Crystal record: HfTi2VO8 (P2)

The starting structure is that of TiO2 (Pbcn), with 1/4 of the Ti replaced by Hf and 1/4 of the Ti replaced by V in one ordered arrangement.

How was it computed?
Structure relaxed by PBEsol in a DFT program. Also run on that structure: r2SCAN. Relaxed separately: the machine-learned potential MACE-MPA-0.

Computing times, on virtual CPUs of a shared Intel Xeon (Granite Rapids) server
Method | k-points | One run
PBEsol | 6×5×5 | 1.8 min on 4 CPUs
r2SCAN | 6×5×5 | 3 min on 2 CPUs
HSE06 | 3×3×3 | 4 min on 2 CPUs
MACE-MPA-0 | n/a | under 1 s on 1 CPU
One run is the wall time to compute the 12-atom cell from scratch, at fixed geometry with those k-points, plus any analysis of its bands, orbitals and charges, which differs between methods.

Bulk HfTi2VO8 was computed with parallel spins. At its relaxed geometry under PBEsol, the lower of two antiparallel starts ends within 15 meV per magnetic atom, so the true order is left open.

Where are the atoms?
data_HfTi2VO8
_symmetry_space_group_name_H-M 'P2'
_symmetry_Int_Tables_number 3
_cell_length_a 4.61
_cell_length_b 5.511
_cell_length_c 4.957
_cell_angle_alpha 90
_cell_angle_beta 91.57
_cell_angle_gamma 90
loop_
_atom_site_label
_atom_site_fract_x
_atom_site_fract_y
_atom_site_fract_z
O1 0.7104 0.395 0.178
O2 0.2319 0.1139 0.3509
O3 0.2654 0.6222 0.3196
O4 0.7662 0.872 0.1636
Ti1 0.5 0.3312 0.5
Ti2 0 0.8143 0.5
V1 0.5 0.6694 0
Hf1 0 0.179 0

What does the calculation predict?
Method | Band gap (eV) | Formation energy (eV/atom) | Spin moment per atom (μB) | Volume per atom (Å³)
PBEsol | 0.00 | −3.009 | 0.08 | 10.49
MACE-MPA-0 | n/a | n/a | n/a | 10.99
r2SCAN | 0.26 | n/a | 0.08 | n/a

It has no band gap in PBEsol.

What is known of its stability?
At 0 K, MACE-MPA-0 finds it unstable, with imaginary vibration at the zone centre (down to 118i cm⁻¹).